Relaxed structures: SiSn

Biaxial strain was applied to SiSn in the (0001) plane. Positive strain is tensile. The atoms and the rest of the lattice relaxed, so that the only stress is the imposed one.

SiSn (P-6m2), relaxed in r2SCAN (VASP):
{"group": "P-6m2", "cell": {"a": 4.232, "c": 6.993}, "sites": [["Si", "2g", 0, 0, 0.1694], ["Sn", "2h", "1/3", "2/3", 0.2971]]}

SiSn (P-6m2), relaxed in WC (GPAW):
{"group": "P-6m2", "cell": {"a": 4.219, "c": 6.958}, "sites": [["Si", "2g", 0, 0, 0.1701], ["Sn", "2h", "1/3", "2/3", 0.2973]]}

SiSn (P-6m2), relaxed in TM (VASP):
{"group": "P-6m2", "cell": {"a": 4.202, "c": 6.947}, "sites": [["Si", "2g", 0, 0, 0.1694], ["Sn", "2h", "1/3", "2/3", 0.2974]]}

SiSn (P-6m2), -2% biaxial strain in the (0001) plane, relaxed in r2SCAN (VASP):
{"group": "P-6m2", "cell": {"a": 4.148, "c": 7.04}, "sites": [["Si", "2g", 0, 0, 0.1676], ["Sn", "2h", "1/3", "2/3", 0.2991]]}

SiSn (P-6m2), -2% biaxial strain in the (0001) plane, relaxed in PBEsol (VASP):
{"group": "P-6m2", "cell": {"a": 4.136, "c": 7.016}, "sites": [["Si", "2g", 0, 0, 0.168], ["Sn", "2h", "1/3", "2/3", 0.2994]]}

SiSn (P-6m2), -2% biaxial strain in the (0001) plane, relaxed in WC (GPAW):
{"group": "P-6m2", "cell": {"a": 4.135, "c": 7.014}, "sites": [["Si", "2g", 0, 0, 0.1681], ["Sn", "2h", "1/3", "2/3", 0.2996]]}

SiSn (P-6m2), -2% biaxial strain in the (0001) plane, relaxed in TM (VASP):
{"group": "P-6m2", "cell": {"a": 4.118, "c": 7.013}, "sites": [["Si", "2g", 0, 0, 0.1672], ["Sn", "2h", "1/3", "2/3", 0.2999]]}

SiSn (P-6m2), -1% biaxial strain in the (0001) plane, relaxed in r2SCAN (VASP):
{"group": "P-6m2", "cell": {"a": 4.19, "c": 7.016}, "sites": [["Si", "2g", 0, 0, 0.1685], ["Sn", "2h", "1/3", "2/3", 0.2981]]}

SiSn (P-6m2), -1% biaxial strain in the (0001) plane, relaxed in PBEsol (VASP):
{"group": "P-6m2", "cell": {"a": 4.178, "c": 6.988}, "sites": [["Si", "2g", 0, 0, 0.1691], ["Sn", "2h", "1/3", "2/3", 0.2982]]}

SiSn (P-6m2), -1% biaxial strain in the (0001) plane, relaxed in WC (GPAW):
{"group": "P-6m2", "cell": {"a": 4.177, "c": 6.985}, "sites": [["Si", "2g", 0, 0, 0.1691], ["Sn", "2h", "1/3", "2/3", 0.2985]]}

SiSn (P-6m2), -1% biaxial strain in the (0001) plane, relaxed in TM (VASP):
{"group": "P-6m2", "cell": {"a": 4.16, "c": 6.967}, "sites": [["Si", "2g", 0, 0, 0.1684], ["Sn", "2h", "1/3", "2/3", 0.2984]]}

SiSn (P-6m2), +1% biaxial strain in the (0001) plane, relaxed in r2SCAN (VASP):
{"group": "P-6m2", "cell": {"a": 4.275, "c": 6.972}, "sites": [["Si", "2g", 0, 0, 0.1702], ["Sn", "2h", "1/3", "2/3", 0.2961]]}

SiSn (P-6m2), +1% biaxial strain in the (0001) plane, relaxed in PBEsol (VASP):
{"group": "P-6m2", "cell": {"a": 4.263, "c": 6.935}, "sites": [["Si", "2g", 0, 0, 0.1709], ["Sn", "2h", "1/3", "2/3", 0.296]]}

SiSn (P-6m2), +1% biaxial strain in the (0001) plane, relaxed in WC (GPAW):
{"group": "P-6m2", "cell": {"a": 4.261, "c": 6.931}, "sites": [["Si", "2g", 0, 0, 0.171], ["Sn", "2h", "1/3", "2/3", 0.2962]]}

SiSn (P-6m2), +1% biaxial strain in the (0001) plane, relaxed in TM (VASP):
{"group": "P-6m2", "cell": {"a": 4.244, "c": 6.92}, "sites": [["Si", "2g", 0, 0, 0.1705], ["Sn", "2h", "1/3", "2/3", 0.2969]]}

SiSn (P-6m2), +2% biaxial strain in the (0001) plane, relaxed in r2SCAN (VASP):
{"group": "P-6m2", "cell": {"a": 4.317, "c": 6.953}, "sites": [["Si", "2g", 0, 0, 0.1709], ["Sn", "2h", "1/3", "2/3", 0.2953]]}

SiSn (P-6m2), +2% biaxial strain in the (0001) plane, relaxed in PBEsol (VASP):
{"group": "P-6m2", "cell": {"a": 4.305, "c": 6.907}, "sites": [["Si", "2g", 0, 0, 0.1718], ["Sn", "2h", "1/3", "2/3", 0.2949]]}

SiSn (P-6m2), +2% biaxial strain in the (0001) plane, relaxed in WC (GPAW):
{"group": "P-6m2", "cell": {"a": 4.304, "c": 6.904}, "sites": [["Si", "2g", 0, 0, 0.1719], ["Sn", "2h", "1/3", "2/3", 0.2952]]}

SiSn (P-6m2), +2% biaxial strain in the (0001) plane, relaxed in TM (VASP):
{"group": "P-6m2", "cell": {"a": 4.286, "c": 6.89}, "sites": [["Si", "2g", 0, 0, 0.1714], ["Sn", "2h", "1/3", "2/3", 0.2953]]}

SiSn (P-6m2), +2% biaxial strain in the (0001) plane, other dimensions held, relaxed in r2SCAN (VASP):
{"group": "P-6m2", "cell": {"a": 4.317, "c": 6.993}, "sites": [["Si", "2g", 0, 0, 0.1704], ["Sn", "2h", "1/3", "2/3", 0.2955]]}

SiSn (P-6m2), +2% biaxial strain in the (0001) plane, other dimensions held, relaxed in PBEsol (VASP):
{"group": "P-6m2", "cell": {"a": 4.305, "c": 6.962}, "sites": [["Si", "2g", 0, 0, 0.1711], ["Sn", "2h", "1/3", "2/3", 0.2954]]}

SiSn (P-6m2), +2% biaxial strain in the (0001) plane, other dimensions held, relaxed in WC (GPAW):
{"group": "P-6m2", "cell": {"a": 4.304, "c": 6.958}, "sites": [["Si", "2g", 0, 0, 0.1712], ["Sn", "2h", "1/3", "2/3", 0.2956]]}

SiSn (P-6m2), +2% biaxial strain in the (0001) plane, other dimensions held, relaxed in TM (VASP):
{"group": "P-6m2", "cell": {"a": 4.286, "c": 6.947}, "sites": [["Si", "2g", 0, 0, 0.1706], ["Sn", "2h", "1/3", "2/3", 0.296]]}
